Crystal record: Ge2V3O8 (P21/c)

The starting structure is that of Fe3Si2O8 (P21/c), with Fe replaced by V, and Si replaced by Ge.

VASP relaxed the atoms and the lattice in PBE+U, with PBE PAW potentials (O, V_pv, Ge_d), a 520 eV cutoff, Gaussian smearing of 0.05 eV, U = 3.25 eV on V d and 4×5×2 k-points along the computed cell's own vectors. r2SCAN was run once at that geometry, with no U, from the same starting spins. The spins are collinear and spin–orbit coupling is left out, so no moment has an orbital part. An atom's moment is the part within a sphere round it, so the atoms' moments needn't add up to the cell's. In a test, such moments on V to Ni lay typically 0.2 to 0.4 μB from measured ordered moments. In a test, a search of spin orders like the one below ended with antiparallel spins for three in four known antiferromagnets, and with parallel ones for seven in eight ferromagnets.

Computing times, on virtual CPUs of a shared server
Method | k-points | Work | Runs | Total CPU time
PBE+U (VASP) | 4×5×2 | 1 cell of 26 atoms, relaxed | 5 | 5.3 h
r2SCAN (VASP) | 4×5×2 | 1 cell of 26 atoms, fixed geometry | 1 | 1.7 h
A total includes any relaxation, mostly from another method's geometry, and further runs for band edges, spin states, other properties or references, whose cells and meshes can differ.

The PBE+U formation energy is against the pure elements, each relaxed by the same method but with no U on V. It includes the fitted corrections of Wang et al. (2021) that the Materials Project uses: −0.687 eV for each O and −1.700 eV for each V. In a test on known compounds, such values lay typically 0.05 eV per atom from measured enthalpies, and over 0.18 in one case of ten. It doesn't show whether the crystal is stable against other compounds.

The crystal is monoclinic (P21/c). Its 26-atom cell in POSCAR format:
Ge2V3O8
1.0
5.9364 0 -0.1082
0 5.0384 0
-0.3881 0 10.5399
O V Ge
16 6 4
Direct
0.9833 0.2452 0.1685
0.0167 0.7452 0.3315
0.0167 0.7548 0.8315
0.9833 0.2548 0.6685
0.4623 0.7099 0.3184
0.5377 0.2099 0.1816
0.5377 0.2901 0.6816
0.4623 0.7901 0.8184
0.2445 0.2056 0.3967
0.7555 0.7056 0.1033
0.7746 0.1777 0.9365
0.2254 0.6777 0.5635
0.2254 0.8223 0.0635
0.7555 0.7944 0.6033
0.2445 0.2944 0.8967
0.7746 0.3223 0.4365
0.7405 0.5001 0.2661
0.2595 0.0001 0.2339
0.7405 0.9999 0.7661
0.2595 0.4999 0.7339
0 0 0.5
0 0.5 0
0.7498 0.053 0.0933
0.2502 0.553 0.4067
0.2502 0.947 0.9067
0.7498 0.447 0.5933

Spin moments in μB, in the same order of atoms:
PBE+U: −0.01 −0.01 −0.01 −0.01 −0.01 −0.01 −0.01 −0.01 −0.02 −0.02 −0.03 −0.03 −0.03 −0.02 −0.02 −0.03 1.97 1.97 1.97 1.97 2.66 2.66 0.02 0.02 0.02 0.02
r2SCAN: 0.00 0.00 0.00 0.00 −0.01 −0.01 −0.01 −0.01 −0.02 −0.02 −0.03 −0.03 −0.03 −0.02 −0.02 −0.03 2.03 2.03 2.03 2.03 2.45 2.45 0.03 0.03 0.03 0.03

Property | Method and value
Net spin moment of the 26-atom cell | PBE+U gives 14.00 μB, r2SCAN gives 14.00 μB
Formation energy | PBE+U gives −2.268 eV/atom
Volume | PBE+U gives 12.12 Å³ per atom

In PBE+U the state given has parallel spins, and a gap at the computed k-points. Its spins started with sizes of 3 μB on V. The crystal was first relaxed from a start with parallel spins, and two other patterns of signs were then tried at that geometry. The first state is the one given. The nearest other had antiparallel spins that don't cancel, with a net moment of 2.00 μB for this cell, and lay 14 meV per atom of V above it. An order that wasn't tried may lie lower. The relaxation kept the symmetry of the atoms and their starting spins. Any distortions of under 0.02 Å were then averaged out.